Relaxed structures: YNi2Sb2

The outermost plane of Ni on both faces of a (100) film of YNi2Sb2 was replaced by Fe, Cu or Pd. The film has 20 atoms in its cell. They relaxed, at the in-plane lattice that an earlier step gave it.

A (100) film of YNi2Sb2, about 9 Å thick (on the ordered crystal's own axes), relaxed in PBEsol:
20
Lattice="4.3501 0 0 0 9.917 0 0 0 19.5251" pbc="T T F"
Sb 2.175 5.081 6.136
Sb 0 1.29 6.251
Ni 0 3.801 6.532
Ni 2.175 0.178 6.915
Y 0 7.482 6.935
Y 2.175 2.462 8.448
Ni 0 9.879 8.387
Ni 2.175 6.171 8.564
Sb 0 4.925 8.671
Sb 2.175 8.647 8.942
Sb 0 1.27 10.583
Sb 2.175 4.992 10.854
Ni 0 3.746 10.961
Ni 2.175 0.038 11.138
Y 0 7.455 11.077
Y 2.175 2.435 12.59
Ni 0 9.739 12.61
Ni 2.175 6.116 12.993
Sb 2.175 8.627 13.274
Sb 0 4.836 13.389

A (100) film of YNi2Sb2, about 9 Å thick (on the ordered crystal's own axes), with Fe for the outermost Ni, spin-polarized, relaxed in PBEsol:
20
Lattice="4.3501 0 0 0 9.917 0 0 0 20.2528" pbc="T T F"
Sb 2.175 5.238 6.41
Sb 0 1.265 6.624
Fe 0 3.832 6.794
Ni 2.175 0.171 7.306
Y 0 7.509 7.289
Y 2.175 2.471 8.817
Ni 0 9.877 8.785
Ni 2.175 6.153 8.891
Sb 0 4.91 9.034
Sb 2.175 8.62 9.307
Sb 0 1.297 10.946
Sb 2.175 5.007 11.219
Ni 0 3.764 11.362
Y 0 7.446 11.436
Ni 2.175 0.04 11.468
Ni 0 9.746 12.947
Y 2.175 2.408 12.964
Fe 2.175 6.085 13.459
Sb 2.175 8.652 13.629
Sb 0 4.679 13.843

A (100) film of YNi2Sb2, about 9 Å thick (on the ordered crystal's own axes), with Cu for the outermost Ni, relaxed in PBEsol:
20
Lattice="4.3501 0 0 0 9.917 0 0 0 20.2528" pbc="T T F"
Sb 2.175 5.147 6.436
Sb 0 1.063 6.556
Cu 0 3.652 6.74
Ni 2.175 0.076 7.287
Y 0 7.54 7.281
Y 2.175 2.422 8.763
Ni 0 9.881 8.833
Ni 2.175 6.107 8.864
Sb 0 4.871 9.008
Sb 2.175 8.573 9.309
Sb 0 1.344 10.944
Sb 2.175 5.046 11.245
Ni 2.175 0.036 11.42
Ni 0 3.81 11.389
Y 0 7.495 11.489
Y 2.175 2.377 12.972
Ni 0 9.841 12.966
Cu 2.175 6.265 13.513
Sb 2.175 8.854 13.697
Sb 0 4.77 13.817

A (100) film of YNi2Sb2, about 9 Å thick (on the ordered crystal's own axes), with Pd for the outermost Ni, relaxed in PBEsol:
20
Lattice="4.3501 0 0 0 9.917 0 0 0 20.2528" pbc="T T F"
Sb 2.175 5.225 6.435
Sb 0 1.017 6.533
Pd 0 3.665 6.752
Ni 2.175 0.016 7.269
Y 0 7.53 7.27
Y 2.175 2.37 8.742
Ni 0 9.852 8.809
Ni 2.175 6.122 8.899
Sb 0 4.896 9.008
Sb 2.175 8.584 9.343
Sb 0 1.333 10.91
Sb 2.175 5.021 11.245
Ni 2.175 0.065 11.443
Ni 0 3.795 11.354
Y 0 7.547 11.511
Y 2.175 2.387 12.982
Ni 0 9.901 12.984
Pd 2.175 6.252 13.501
Sb 2.175 8.9 13.72
Sb 0 4.692 13.817
